Computed properties of Hf4N2O5 (I4cm)

Hf4N2O5 was built from Zr4N2O5 (I4cm) by replacing Zr by Hf.

HSE06: hybrid DFT (our DFT code), gave the structure
r2SCAN: meta-GGA DFT (our DFT code), relaxed for itself
MACE-MPA-0: machine-learned potential, relaxed for itself

Computing times, on virtual CPUs of a shared AMD EPYC server
Method | k-points | One run
HSE06 (our DFT code) | 2×2×2 | 3.8 min on 4 CPUs
r2SCAN (our DFT code) | 3×3×3 | 2.4 min on 2 CPUs
r2SCAN+D3(BJ)-ATM (our DFT code) | 3×3×3 | 58 s on 8 CPUs
TASK (VASP) | 3×3×3 | not given
HISS (our DFT code) | 2×2×2 | 82 s on 4 CPUs
MACE-MPA-0 | n/a | 1 s on 1 CPU
One run is the wall time to compute the 44-atom cell from scratch, at fixed geometry with those k-points, plus any analysis of its bands, orbitals and charges, which differs between methods. Semilocal runs correct the energies, forces and stresses of HSE06 (our DFT code) and HISS (our DFT code) for a coarse k-mesh, and a single run's time leaves them out.

The HSE06 k-mesh is coarse, which can put its gap about 0.05 eV off.

data_Hf4N2O5
_symmetry_space_group_name_H-M 'I4cm'
_symmetry_Int_Tables_number 108
_cell_length_a 10.128
_cell_length_b 10.128
_cell_length_c 10.008
_cell_angle_alpha 90
_cell_angle_beta 90
_cell_angle_gamma 90
loop_
_atom_site_label
_atom_site_fract_x
_atom_site_fract_y
_atom_site_fract_z
N1 0.1364 0.3636 0.1141
N2 0.1101 0.3899 0.394
O1 0.1374 0.1029 0.128
O2 0.1498 0.1167 0.3825
O3 0.3776 0.1224 0.1836
Hf1 0.0296 0.2449 0.2528
Hf2 0 0 0.0022
Hf3 0 0.5 0.0358
Hf4 0.2709 0.2291 0.0256

Band gap (eV): HSE06 gives 4.09, r2SCAN gives 3.21
Formation energy (eV/atom): HSE06 gives −3.026, r2SCAN gives −3.185, MACE-MPA-0 gives −3.100
Volume per atom (Å³): HSE06 gives 11.67, r2SCAN gives 11.66, MACE-MPA-0 gives 11.76
Bulk modulus (GPa): MACE-MPA-0 gives 215
Harmonic-mean electron mass (m_e): HSE06 gives 0.775, r2SCAN gives 0.814
Harmonic-mean hole mass (m_e): HSE06 gives 1.62, r2SCAN gives 1.75

In HSE06 the gap is indirect.

At 0 K, HSE06 finds no imaginary vibration at the zone centre.